Relaxed structures: Ta2Nb3N5

In Ta2Nb3N5, every N atom was replaced by C, P or As. Each began in the structure of Ta2Nb3N5, and the atoms and the lattice relaxed within its symmetry.

Ta2Nb3C5 (C2/m), relaxed in PBEsol:
{"group": "C2/m", "cell": {"a": 10.435, "b": 3.142, "c": 7.704, "beta": 119.54}, "sites": [["C", "2b", 0, 0.5, 0], ["C", "4i", 0.102, 0, 0.4003], ["C", "4i", 0.201, 0.5, 0.7984], ["Nb", "2d", 0, 0.5, 0.5], ["Nb", "4i", 0.1014, 0, 0.8995], ["Ta", "4i", 0.1991, 0.5, 0.298]]}

Ta2Nb3P5 (C2/m), unstable to distortion according to a learned potential, relaxed in PBEsol:
{"group": "C2/m", "cell": {"a": 11.921, "b": 3.52, "c": 8.615, "beta": 118.43}, "sites": [["Nb", "2d", 0, 0.5, 0.5], ["Nb", "4i", 0.072, 0, 0.8727], ["P", "2b", 0, 0.5, 0], ["P", "4i", 0.1102, 0, 0.4216], ["P", "4i", 0.2102, 0.5, 0.821], ["Ta", "4i", 0.1893, 0.5, 0.296]]}

Ta2Nb3As5 (C2/m), unstable to distortion according to a learned potential, relaxed in PBEsol:
{"group": "C2/m", "cell": {"a": 12.625, "b": 3.372, "c": 9.28, "beta": 111.87}, "sites": [["As", "2b", 0, 0.5, 0], ["As", "4i", 0.1468, 0, 0.4697], ["As", "4i", 0.1922, 0.5, 0.7823], ["Nb", "2d", 0, 0.5, 0.5], ["Nb", "4i", 0.0424, 0, 0.8027], ["Ta", "4i", 0.1613, 0.5, 0.2659]]}

Ta2Nb3C5 (C2/m), held on the lattice of Ta2Nb3N5, relaxed in r2SCAN:
{"group": "C2/m", "cell": {"a": 10.425, "b": 3.064, "c": 7.67, "beta": 118.48}, "sites": [["C", "2b", 0, 0.5, 0], ["C", "4i", 0.1024, 0, 0.4009], ["C", "4i", 0.2011, 0.5, 0.7983], ["Nb", "2d", 0, 0.5, 0.5], ["Nb", "4i", 0.1013, 0, 0.8995], ["Ta", "4i", 0.1987, 0.5, 0.2976]]}

Ta2Nb3C5 (C2/m), held on the lattice of Ta2Nb3N5, relaxed in PBEsol:
{"group": "C2/m", "cell": {"a": 10.349, "b": 3.067, "c": 7.583, "beta": 118.88}, "sites": [["C", "2b", 0, 0.5, 0], ["C", "4i", 0.1018, 0, 0.4006], ["C", "4i", 0.2008, 0.5, 0.7987], ["Nb", "2d", 0, 0.5, 0.5], ["Nb", "4i", 0.101, 0, 0.8994], ["Ta", "4i", 0.1991, 0.5, 0.2981]]}
